Relaxed structures: TiSn2Se6

A uniaxial stress strained a sheet of TiSn2Se6 along a shortest lattice vector. Positive strain is tensile. The atoms and the rest of the lattice relaxed, so that the only stress is the imposed one.

A sheet of TiSn2Se6, relaxed in PBE (GPAW):
9
Lattice="-1.8574 -10.0057 0 3.7148 0 0 0 0 16.2227" pbc="T T F"
Se 1.857 -5.541 6.489
Se 0 -9.009 6.577
Se 0 -2.082 6.563
Sn 0 -6.694 8.077
Sn 1.857 -3.312 8.146
Ti 0 0 8.111
Se 1.857 -0.997 9.646
Se 1.857 -7.924 9.66
Se 0 -4.464 9.734

A sheet of TiSn2Se6, -3% uniaxial strain along a shortest lattice vector, relaxed in PBE (GPAW):
9
Lattice="-1.8017 -10.0812 0 3.6035 0 0 0 0 16.2227" pbc="T T F"
Se 1.802 -5.574 6.473
Se 0 -2.081 6.548
Se 0 -9.059 6.563
Sn 0 -6.737 8.086
Sn 1.802 -3.345 8.136
Ti 0 0 8.111
Se 1.802 -8 9.675
Se 1.802 -1.023 9.659
Se 0 -4.507 9.75

A sheet of TiSn2Se6, -1.5% uniaxial strain along a shortest lattice vector, relaxed in PBE (GPAW):
9
Lattice="-1.8296 -10.0516 0 3.6592 0 0 0 0 16.2227" pbc="T T F"
Se 1.83 -5.559 6.479
Se 0 -9.042 6.569
Se 0 -2.081 6.559
Sn 0 -6.719 8.077
Sn 1.83 -3.332 8.145
Ti 0 0 8.111
Se 1.83 -7.971 9.664
Se 0 -4.492 9.744
Se 1.83 -1.01 9.654

A sheet of TiSn2Se6, +1.5% uniaxial strain along a shortest lattice vector, relaxed in PBE (GPAW):
9
Lattice="-1.8853 -9.9089 0 3.7707 0 0 0 0 16.2227" pbc="T T F"
Se 1.885 -5.538 6.513
Se 0 -2.103 6.543
Se 0 -8.936 6.598
Sn 0 -6.64 8.122
Sn 1.885 -3.269 8.101
Ti 0 0 8.111
Se 1.885 -0.973 9.625
Se 1.885 -7.806 9.679
Se 0 -4.371 9.709

A sheet of TiSn2Se6, +3% uniaxial strain along a shortest lattice vector, relaxed in PBE (GPAW):
9
Lattice="-1.9132 -9.87 0 3.8264 0 0 0 0 16.2227" pbc="T T F"
Se 1.913 -5.516 6.521
Se 0 -8.907 6.603
Se 0 -2.098 6.553
Sn 0 -6.617 8.115
Sn 1.913 -3.253 8.107
Ti 0 0 8.111
Se 1.913 -0.963 9.62
Se 1.913 -7.772 9.67
Se 0 -4.354 9.702

A sheet of TiSn2Se6, +3% uniaxial strain along a shortest lattice vector, other dimensions held, relaxed in PBE (GPAW):
9
Lattice="-1.9132 -10.003 0 3.8264 0 0 0 0 16.2227" pbc="T T F"
Se 1.913 -5.591 6.528
Se 0 -9.025 6.616
Se 0 -2.126 6.565
Sn 0 -6.702 8.117
Sn 1.913 -3.301 8.105
Ti 0 0 8.111
Se 1.913 -0.978 9.607
Se 1.913 -7.877 9.658
Se 0 -4.412 9.694
